Trigonal Cr3MoRu2 from first principles

Cr3MoRu2 was derived from Cr2Ru (Fd-3m) by replacing 25% of the Cr by Mo in an ordered pattern.

Method
We optimised the atoms and lattice with plane-wave r2SCAN in our DFT code, keeping the symmetry. For comparison we relaxed it with the hybrid HSE06 (our DFT code) and PBEsol (our DFT code).

Computing times, on virtual CPUs of a shared AMD EPYC server
Method | k-points | One run
r2SCAN (our DFT code) | 9×9×9 | 43 s on 1 CPU
PBEsol (our DFT code) | 9×9×9 | 33 s on 1 CPU
revTPSS (VASP) | 9×9×9 | not given
HSE06 (our DFT code) | 7×7×7 | 55 s on 4 CPUs
HSE12s (our DFT code) | 7×7×7 | 58 s on 4 CPUs
RPA@r2SCAN (VASP) | n/a | not given
One run is the wall time to compute the 6-atom cell from scratch, at fixed geometry with those k-points, plus any analysis of its bands, orbitals and charges, which differs between methods. The RPA's time for a cell covers about twenty starts of its program, on the primitive cell and several k-meshes, which count as one run.

The properties listed below are for a state with no moment on Cr. HSE06 tends to make a metal's bands too wide and its moments too large, so a GGA is often nearer to measurement. The density of states is a broadened average over interpolated bands, and can be 20% or more from the value at the Fermi level itself.

Structure
The crystal is trigonal (R-3m). Its primitive cell in POSCAR format:
Cr3MoRu2
1.0
0.0687 3.4196 3.4196
3.4196 0.0687 3.4196
3.4196 3.4196 0.0687
Mo Cr Ru
1 3 2
Direct
0.625 0.625 0.625
0.125 0.625 0.625
0.625 0.625 0.125
0.625 0.125 0.625
0.0043 0.0043 0.0043
0.2457 0.2457 0.2457

Stability
At 0 K, r2SCAN finds no imaginary vibration at the zone centre. In r2SCAN it is unstable against its elements. The RPA's numerical error is about 5 meV per atom in a crystal with a clear gap and 15 in one without, or at times three times that, so it doesn't resolve smaller differences. Its formation energies count from magnetic elements whose own energies can be 0.1 to 0.2 eV per atom off. In RPA@r2SCAN (VASP), at the r2SCAN geometry, this crystal's formation energy from the elements is 0.161 eV/atom, and its energy of mixing from Cr2Ru and Mo2Ru in the Fd-3m structure is 24.9 meV/atom.

Properties
Property | r2SCAN | HSE06 | PBEsol
Formation energy (eV/atom) | 0.276 | 0.673 | 0.140
Volume per atom (Å³) | 12.93 | 12.71 | 12.74
Bulk modulus (GPa) | n/a | 294 | 284
Density of states within 0.4 eV of E_F (states/eV per atom) | 0.76 | 0.60 | 0.80
Shear modulus (GPa) | n/a | 126 | 125
Debye temperature from elasticity (K) | n/a | 510 | 508

It has no band gap in r2SCAN, and the states at the Fermi level are mainly Cr d and Ru d. It has none in HSE06 or HSE12s either.